Crystal record: Ca4O4Br3Cl (Cm)

This crystal was built from CaOCl (C2/m) by replacing 75% of the Cl by Br in an ordered pattern.

r2SCAN+D3(BJ): meta-GGA DFT (our DFT code), gave the structure
HSE06+D3(BJ): hybrid DFT (our DFT code), relaxed for itself
rVV10: plane-wave DFT (our DFT code), relaxed for itself

Computing times, on virtual CPUs of a shared AMD EPYC server
Method | k-points | One run
r2SCAN+D3(BJ) (our DFT code) | 6×4×6 | 2.4 min on 1 CPU
rVV10 (our DFT code) | 6×4×6 | 1.9 min on 1 CPU
r2SCAN+D4 (VASP) | 6×4×6 | not given
HSE06+D3(BJ) (our DFT code) | 4×3×4 | 91 s on 2 CPUs
One run is the wall time to compute the 12-atom cell from scratch, at fixed geometry with those k-points, plus any analysis of its bands, orbitals and charges, which differs between methods. Semilocal runs correct the energies, forces and stresses of HSE06+D3(BJ) (our DFT code) for a coarse k-mesh, and a single run's time leaves them out.

The formation energy's elemental references include the Br2 molecule. HSE06+D3(BJ) (our DFT code): In tests on layered crystals, this functional made a layer's own lattice about 1% too small, and put the layers about 3% too close. The HSE06+D3(BJ) k-mesh is coarse, which can put its gap about 0.05 eV off.

The crystal is monoclinic (Cm). Its primitive cell in fractional coordinates:
a, b, c = 4.417, 6.26, 9.591 Å; α, β, γ = 102.51°, 103.31°, 90°
O 0.8321 0.5004 0.0027
O 0.3317 0.0007 0.0011
O 0.1706 0.5004 0.0027
O 0.6694 0.0007 0.0011
Br 0.833 0.0553 0.6661
Br 0.335 0.558 0.6701
Br 0.6676 0.4432 0.3352
Cl 0.1555 0.938 0.311
Ca 0.5798 0.7726 0.1596
Ca 0.0783 0.2672 0.1565
Ca 0.924 0.7319 0.8479
Ca 0.4229 0.2315 0.8458

At 0 K, r2SCAN+D3(BJ) finds no imaginary vibration at the zone centre, though rVV10 finds almost no stiffness against one strain.

Property | Method and value
Band gap (eV) | r2SCAN+D3(BJ) gives 3.42, HSE06+D3(BJ) gives 4.89, rVV10 gives 2.43
Formation energy (eV/atom) | r2SCAN+D3(BJ) gives −2.375, HSE06+D3(BJ) gives −2.296, rVV10 gives −2.292
Volume per atom (Å³) | r2SCAN+D3(BJ) gives 20.97, HSE06+D3(BJ) gives 20.36, rVV10 gives 21.29
Harmonic-mean hole mass (m_e) | HSE06+D3(BJ) gives 1.13

In r2SCAN+D3(BJ) the gap is indirect; the valence edge is mainly Br p; the conduction edge is mainly O p.